Computed properties of MgMn3SSe3 (P3m1)

MgMn3SSe3 was modelled from MgZn3SSe3 (P3m1; itself made from ZnSe by substitution) by replacing Zn by Mn.

Method
We optimised the atoms and lattice with plane-wave PBEsol in VASP, keeping the symmetry. We then ran the hybrid HSE06 (VASP) on the result. For comparison we relaxed it with the machine-learned potential PET-OMat-S.

Computing times, on virtual CPUs of a shared Intel Xeon server
Method | k-points | One run
PBEsol (VASP) | 12×12×3 | not given
HSE06 (VASP) | 7×7×2 | not given
PET-OMat-S | n/a | under 1 s on 1 CPU
PBEsol+DMFT (w2dynamics) | 10×10×2 | 18 min on 8 CPUs
One run is the wall time to compute the 8-atom cell from scratch, at fixed geometry with those k-points, plus any analysis of its bands, orbitals and charges, which differs between methods. DMFT's k-points and times are for primitive cells, which can have fewer atoms, and one run covers its bands and all the iterations of its loop.

The formation energy's elemental references include antiferromagnetic fcc Mn and the S8 molecule. The spins were started parallel, and another order may lie lower.

Structure
The crystal is trigonal, P3m1 (No. 156), with a = 4.116 Å, c = 13.195 Å. Its sites are Mg 1c (2/3, 1/3, 0.7521); S 1b (1/3, 2/3, 0.1925); Mn 1b (1/3, 2/3, 0.0111), 1c (2/3, 1/3, 0.2377), 1b (1/3, 2/3, 0.4941); Se 1c (2/3, 1/3, 0.4307), 1b (1/3, 2/3, 0.6839), 1c (2/3, 1/3, 0.9480). Mg has 4 Se at 2.54 to 2.58 Å.

Properties
Property | PBEsol | HSE06 | PET-OMat-S
Band gap (eV) | 0.00 | 2.08 | n/a
Formation energy (eV/atom) | −0.483 | n/a | −0.634
Spin moment per atom (μB) | 1.87 | 1.87 | n/a
Volume per atom (Å³) | 24.21 | n/a | 25.36
Bulk modulus (GPa) | 53 | n/a | 51
Shear modulus (GPa) | 13 | n/a | 15
Debye temperature from elasticity (K) | 208 | n/a | 231
Highest TO phonon at Γ (cm⁻¹) | 302 | n/a | 301

It has no band gap in PBEsol. Dynamical mean-field theory (PBEsol+DMFT in w2dynamics; U = 6 eV and J = 0.76 eV on Mn d; a static U of 3 eV on S p and 3 eV on Se p) describes the paramagnet at 600 K. Such results depend on U and J, and a gap is typically 0.6 eV off. The paramagnet is an insulator, whose gap is set by a wide band with few states. It has a gap of about 2.5 eV and unscreened d moments of up to 4.8 μB.

Stability
At 0 K, PBEsol finds no imaginary vibration at the zone centre.